Relaxed structures: La4GaSb

Films of La4GaSb with (100) faces were cut to different thicknesses. Each has the bulk's composition, and bare surfaces. Indices refer to the conventional cell of the ordered crystal (C2/c). The in-plane lattice was held at the bulk's, and all atoms relaxed.

La4GaSb (C2/c), relaxed in r2SCAN+SOC (our DFT code):
{"group": "C2/c", "cell": {"a": 9.043, "b": 14.414, "c": 6.318, "beta": 113.06}, "sites": [["Ga", "4e", 0, 0.0002, 0.75], ["La", "8f", 0.1077, 0.1845, 0.5618], ["La", "8f", 0.1904, 0.417, 0.8404], ["Sb", "4e", 0, 0.3808, 0.25]]}

La4GaSb (C2/c), relaxed in BLYP (SIESTA):
{"group": "C2/c", "cell": {"a": 9.39, "b": 14.62, "c": 6.694, "beta": 115.5}, "sites": [["Ga", "4e", 0, 0.0003, 0.75], ["La", "8f", 0.1084, 0.1835, 0.5673], ["La", "8f", 0.1996, 0.4208, 0.8195], ["Sb", "4e", 0, 0.3793, 0.25]]}

The (100) surface of La4GaSb (C2/c), 4.1 Å film, relaxed in r2SCAN (our DFT code):
12
Lattice="6.3091 0 0 0 14.4189 0 0 0 16.0866" pbc="T T F"
La 3.546 1.369 6.661
La 0.391 13.05 6.661
La 1.616 4.658 7.29
La 4.771 9.761 7.29
Sb 0.134 1.66 8.043
Ga 3.289 7.145 8.043
Ga 0.134 7.274 8.043
Sb 3.289 12.758 8.043
La 4.962 4.658 8.797
La 1.807 9.761 8.797
La 3.032 1.369 9.426
La 6.186 13.05 9.426

The (100) surface of La4GaSb (C2/c), 4.1 Å film, relaxed in PBEsol (our DFT code):
12
Lattice="6.1187 0 0 0 14.2023 0 0 0 16.0866" pbc="T T F"
La 3.251 1.361 6.654
La 0.192 12.841 6.654
La 1.571 4.501 7.248
La 4.631 9.701 7.248
Sb 0.13 1.633 8.043
Ga 0.13 7.141 8.043
Ga 3.19 7.062 8.043
Sb 3.19 12.57 8.043
La 4.808 4.501 8.838
La 1.749 9.701 8.838
La 3.128 1.361 9.432
La 0.069 12.841 9.432

The (100) surface of La4GaSb (C2/c), 4.1 Å film, relaxed in r2SCAN+SOC (our DFT code):
12
Lattice="6.3174 0 0 0 14.4127 0 0 0 16.0866" pbc="T T F"
La 3.567 1.362 6.661
La 0.408 13.051 6.661
La 1.622 4.655 7.293
La 4.781 9.758 7.293
Sb 0.134 1.663 8.043
Ga 3.293 7.143 8.043
Ga 0.134 7.27 8.043
Sb 3.293 12.75 8.043
La 4.964 4.655 8.793
La 1.805 9.758 8.793
La 3.019 1.362 9.426
La 6.178 13.051 9.426

The (100) surface of La4GaSb (C2/c), 4.1 Å film, relaxed in BLYP (SIESTA):
12
Lattice="6.5768 0 0 0 14.6213 0 0 0 16.0866" pbc="T T F"
La 4.005 1.211 6.481
La 0.716 13.41 6.481
La 1.78 4.687 7.427
La 5.069 9.934 7.427
Sb 0.14 1.697 8.043
Ga 0.14 7.325 8.043
Ga 3.428 7.297 8.043
Sb 3.428 12.924 8.043
La 5.076 4.687 8.66
La 1.788 9.934 8.66
La 2.852 1.211 9.605
La 6.14 13.41 9.605

The (100) surface of La4GaSb (C2/c), 8.2 Å film, relaxed in r2SCAN (our DFT code):
24
Lattice="6.3091 0 0 0 14.4189 0 0 0 20.1855" pbc="T T F"
La 3.346 1.355 6.481
La 0.191 13.064 6.481
La 1.563 4.696 7.287
La 4.718 9.723 7.287
Sb 0.189 1.724 7.849
Sb 3.344 12.695 7.849
Ga 0.085 7.217 8.263
Ga 3.24 7.202 8.263
La 4.788 4.544 8.966
La 1.633 9.875 8.966
La 3.358 1.238 9.42
La 0.204 13.181 9.42
La 1.776 5.971 10.766
La 4.931 8.448 10.766
La 0.347 2.665 11.22
La 3.501 11.754 11.22
Ga 1.895 0.008 11.922
Ga 5.05 14.411 11.922
Sb 4.945 5.486 12.336
Sb 1.791 8.933 12.336
La 3.571 2.514 12.898
La 0.417 11.905 12.898
La 1.789 5.854 13.705
La 4.943 8.565 13.705

The (100) surface of La4GaSb (C2/c), 8.2 Å film, relaxed in PBEsol (our DFT code):
24
Lattice="6.1187 0 0 0 14.2023 0 0 0 20.1855" pbc="T T F"
La 3.21 1.293 6.549
La 0.151 12.909 6.549
La 1.542 4.535 7.298
La 4.602 9.668 7.298
Sb 0.178 1.672 7.94
Sb 3.238 12.53 7.94
Ga 0.078 7.086 8.23
Ga 3.138 7.116 8.23
La 4.651 4.452 8.973
La 1.592 9.751 8.973
La 3.261 1.249 9.5
La 0.201 12.953 9.5
La 1.719 5.852 10.686
La 4.778 8.351 10.686
La 0.329 2.65 11.212
La 3.388 11.553 11.212
Ga 4.901 0.015 11.955
Ga 1.842 14.187 11.955
Sb 4.802 5.429 12.246
Sb 1.742 8.773 12.246
La 3.437 2.567 12.888
La 0.378 11.636 12.888
La 1.769 5.808 13.636
La 4.829 8.394 13.636

The (100) surface of La4GaSb (C2/c), 8.2 Å film, relaxed in r2SCAN+SOC (our DFT code):
24
Lattice="6.3174 0 0 0 14.4127 0 0 0 20.1855" pbc="T T F"
La 3.36 1.346 6.468
La 0.201 13.066 6.468
La 1.573 4.698 7.289
La 4.732 9.714 7.289
Sb 0.192 1.725 7.841
Sb 3.351 12.688 7.841
Ga 0.091 7.215 8.274
Ga 3.25 7.198 8.274
La 4.799 4.546 8.973
La 1.64 9.867 8.973
La 3.359 1.241 9.415
La 0.2 13.172 9.415
La 1.783 5.966 10.77
La 4.941 8.447 10.77
La 0.343 2.66 11.213
La 3.501 11.752 11.213
Ga 1.891 0.008 11.912
Ga 5.05 14.404 11.912
Sb 4.95 5.481 12.344
Sb 1.791 8.931 12.344
La 3.568 2.508 12.896
La 0.41 11.905 12.896
La 1.781 5.86 13.718
La 4.94 8.553 13.718

The (100) surface of La4GaSb (C2/c), 12.3 Å film, relaxed in r2SCAN (our DFT code):
36
Lattice="6.3091 0 0 0 14.4189 0 0 0 24.2843" pbc="T T F"
La 3.002 1.406 6.599
La 6.157 13.013 6.599
La 1.479 4.573 7.177
La 4.634 9.846 7.177
Sb 6.3 1.709 7.827
Sb 3.146 12.71 7.827
Ga 0.039 7.195 8.136
Ga 3.193 7.224 8.136
La 4.716 4.546 8.939
La 1.562 9.873 8.939
La 3.407 1.14 9.564
La 0.252 13.279 9.564
La 1.724 5.958 10.587
La 4.879 8.461 10.587
La 0.29 2.669 11.174
La 3.445 11.75 11.174
Ga 1.846 -0.001 12.142
Ga 5 0.001 12.142
Sb 5 5.476 12.142
Sb 1.846 8.943 12.142
La 3.401 2.669 13.11
La 0.247 11.75 13.11
La 1.967 5.958 13.698
La 5.122 8.461 13.698
La 0.285 1.14 14.72
La 3.44 13.279 14.72
La 5.285 4.546 15.345
La 2.13 9.873 15.345
Ga 0.498 7.224 16.149
Ga 3.653 7.195 16.149
Sb 3.7 1.709 16.457
Sb 0.546 12.71 16.457
La 2.212 4.573 17.107
La 5.367 9.846 17.107
La 0.689 1.406 17.685
La 3.844 13.013 17.685

The (100) surface of La4GaSb (C2/c), 12.3 Å film, relaxed in PBEsol (our DFT code):
36
Lattice="6.1187 0 0 0 14.2023 0 0 0 24.2843" pbc="T T F"
La 3.1 1.344 6.644
La 0.04 12.858 6.644
La 1.553 4.468 7.244
La 4.612 9.734 7.244
Sb 0.122 1.672 7.946
Sb 3.181 12.53 7.946
Ga 0.114 7.085 8.163
Ga 3.174 7.117 8.163
La 4.659 4.456 8.967
La 1.6 9.746 8.967
La 3.276 1.165 9.59
La 0.216 13.038 9.59
La 1.731 5.846 10.605
La 4.79 8.356 10.605
La 0.28 2.635 11.241
La 3.339 11.567 11.241
Ga 4.849 0.011 12.142
Sb 4.849 5.419 12.142
Sb 1.79 8.784 12.142
Ga 1.79 14.192 12.142
La 3.301 2.635 13.043
La 0.241 11.567 13.043
La 1.849 5.846 13.679
La 4.909 8.356 13.679
La 0.304 1.165 14.695
La 3.364 13.038 14.695
La 5.04 4.456 15.317
La 1.981 9.746 15.317
Ga 0.407 7.117 16.121
Ga 3.466 7.085 16.121
Sb 3.459 1.672 16.339
Sb 0.399 12.53 16.339
La 2.027 4.468 17.04
La 5.087 9.734 17.04
La 0.481 1.344 17.64
La 3.54 12.858 17.64

The (100) surface of La4GaSb (C2/c), 12.3 Å film, relaxed in r2SCAN+SOC (our DFT code):
36
Lattice="6.3174 0 0 0 14.4127 0 0 0 24.2843" pbc="T T F"
La 2.991 1.399 6.599
La 6.15 13.014 6.599
La 1.469 4.578 7.176
La 4.627 9.834 7.176
Sb 6.297 1.711 7.825
Sb 3.138 12.702 7.825
Ga 0.028 7.194 8.135
Ga 3.186 7.219 8.135
La 4.713 4.544 8.938
La 1.554 9.869 8.938
La 3.422 1.135 9.567
La 0.263 13.278 9.567
La 1.716 5.959 10.587
La 4.875 8.453 10.587
La 0.293 2.665 11.169
La 3.452 11.747 11.169
Ga 1.848 0 12.142
Ga 5.007 0 12.142
Sb 5.007 5.469 12.142
Sb 1.848 8.943 12.142
La 3.403 2.665 13.115
La 0.245 11.747 13.115
La 1.98 5.959 13.698
La 5.139 8.453 13.698
La 0.275 1.135 14.717
La 3.433 13.278 14.717
La 5.301 4.544 15.347
La 2.143 9.869 15.347
Ga 0.51 7.219 16.15
Ga 3.669 7.194 16.15
Sb 3.717 1.711 16.46
Sb 0.558 12.702 16.46
La 2.228 4.578 17.109
La 5.387 9.834 17.109
La 0.706 1.399 17.686
La 3.864 13.014 17.686

The (100) surface of La4GaSb (C2/c), 12.3 Å film, relaxed in BLYP (SIESTA):
36
Lattice="6.5768 0 0 0 14.6213 0 0 0 24.2843" pbc="T T F"
La 2.773 1.431 6.522
La 6.062 13.191 6.522
La 1.379 4.666 7.152
La 4.667 9.955 7.152
Sb 6.224 1.766 7.487
Sb 2.936 12.855 7.487
Ga 3.173 7.314 7.971
Ga 6.461 7.307 7.971
La 4.738 4.623 8.835
La 1.45 9.998 8.835
La 3.698 0.983 9.611
La 0.409 13.638 9.611
La 1.612 6.11 10.515
La 4.9 8.512 10.515
La 0.358 2.669 10.991
La 3.646 11.952 10.991
Ga 1.924 0.01 12.142
Sb 5.213 5.437 12.142
Sb 1.924 9.185 12.142
Ga 5.213 14.612 12.142
La 3.49 2.669 13.294
La 0.202 11.952 13.294
La 2.236 6.11 13.769
La 5.525 8.512 13.769
La 0.151 0.983 14.673
La 3.439 13.638 14.673
La 5.687 4.623 15.449
La 2.399 9.998 15.449
Ga 0.676 7.314 16.313
Ga 3.964 7.307 16.313
Sb 4.201 1.766 16.798
Sb 0.913 12.855 16.798
La 2.469 4.666 17.132
La 5.758 9.955 17.132
La 1.075 1.431 17.762
La 4.363 13.191 17.762
